Relaxed structures: Ge3N4

In Ge3N4, one Ge atom in 12 was replaced by Sb or Bi. All runs used one cell of 28 atoms, in which the atoms and the lattice relaxed.

Sb substituting for Ge in Ge3N4 (P63/m), 1 in 12, relaxed in PBEsol (GPAW):
28
Lattice="0 0 6.2837 8.071 -0.057 0 3.9862 7.0822 0" pbc="T T T"
N 6.218 6.955 0.644
Ge 2.272 1.724 0.739
Ge 5.469 1.143 0.779
N 4.022 2.296 0.785
N 6.962 2.255 0.784
Ge 4.312 4.123 0.781
N 10.733 4.941 0.768
N 5.439 0.107 2.356
N 1.459 2.135 2.356
Ge 7.812 2.769 2.356
N 5.183 4.6 2.356
N 8.179 4.574 2.356
Ge 9.859 5.342 2.356
Sb 6.697 5.974 2.356
Ge 5.469 1.143 3.934
N 4.022 2.296 3.928
N 6.962 2.255 3.929
Ge 4.312 4.123 3.932
N 10.733 4.941 3.945
Ge 2.272 1.724 3.973
N 6.218 6.955 4.068
N 5.47 0.127 5.498
N 1.458 2.426 5.498
Ge 7.736 2.911 5.498
N 5.224 4.531 5.498
N 8.013 4.755 5.498
Ge 9.779 5.358 5.498
Ge 6.521 5.868 5.498

Bi substituting for Ge in Ge3N4 (P63/m), 1 in 12, spin-polarized, relaxed in PBEsol (GPAW):
28
Lattice="0 0 6.2966 8.0733 -0.0594 0 3.9855 7.108 0" pbc="T T T"
N 6.089 7.026 0.58
Ge 2.258 1.749 0.721
Ge 5.48 1.143 0.777
N 4.019 2.281 0.772
N 6.975 2.255 0.784
Ge 4.317 4.11 0.78
N 10.767 4.976 0.759
N 5.445 0.098 2.361
N 1.469 2.12 2.361
Ge 7.83 2.763 2.361
N 5.178 4.522 2.361
N 8.268 4.535 2.361
Ge 9.908 5.354 2.361
Bi 6.723 6.032 2.361
Ge 5.48 1.143 3.946
N 6.975 2.255 3.939
Ge 4.317 4.11 3.943
Ge 2.258 1.749 4.001
N 4.019 2.281 3.951
N 10.767 4.976 3.963
N 6.089 7.026 4.142
N 5.478 0.122 5.51
N 1.464 2.524 5.51
Ge 7.721 2.953 5.51
N 5.252 4.5 5.51
N 8 4.805 5.51
Ge 9.787 5.373 5.51
Ge 6.487 5.903 5.51
